MoPt2Ni3Si6 (P4mm)

This crystal was built from CoPt2Ni3Si6 (Pmm2; itself made from NiSi by substitution) by replacing Co by Mo.

Structure relaxed by PBEsol in the program VASP. Relaxed separately: the machine-learned potential SevenNet-l3i5.

Computing times, on virtual CPUs of a shared server
Method | k-points | One run
PBEsol (VASP) | 10×10×2 | 3.1 min on 2 CPUs
SevenNet-l3i5 | n/a | under 1 s on 1 CPU
One run is the wall time to compute the 12-atom cell from scratch, at fixed geometry with those k-points, plus any analysis of its bands, orbitals and charges, which differs between methods.

The density of states is a broadened average over interpolated bands, and can be 20% or more from the value at the Fermi level itself. The properties listed below are for a state with no moment on Ni.

Property | PBEsol | SevenNet-l3i5
Formation energy (eV/atom) | −0.513 | −0.444
Volume per atom (Å³) | 12.91 | 13.24
Density of states within 0.4 eV of E_F (states/eV per atom) | 0.34 | n/a

It has no band gap in PBEsol.

At 0 K, SevenNet-l3i5 finds almost no stiffness against one strain.

data_MoPt2Ni3Si6
_symmetry_space_group_name_H-M 'P4mm'
_symmetry_Int_Tables_number 99
_cell_length_a 3.235
_cell_length_b 3.235
_cell_length_c 14.802
_cell_angle_alpha 90
_cell_angle_beta 90
_cell_angle_gamma 90
loop_
_atom_site_label
_atom_site_fract_x
_atom_site_fract_y
_atom_site_fract_z
Si1 0 0 0.0314
Si2 0.5 0.5 0.288
Si3 0 0 0.397
Si4 0.5 0.5 0.6227
Si5 0 0 0.7195
Si6 0.5 0.5 0.9336
Mo1 0.5 0.5 0.104
Ni1 0 0 0.5647
Ni2 0 0 0.8722
Ni3 0.5 0.5 0.7771
Pt1 0 0 0.2318
Pt2 0.5 0.5 0.4579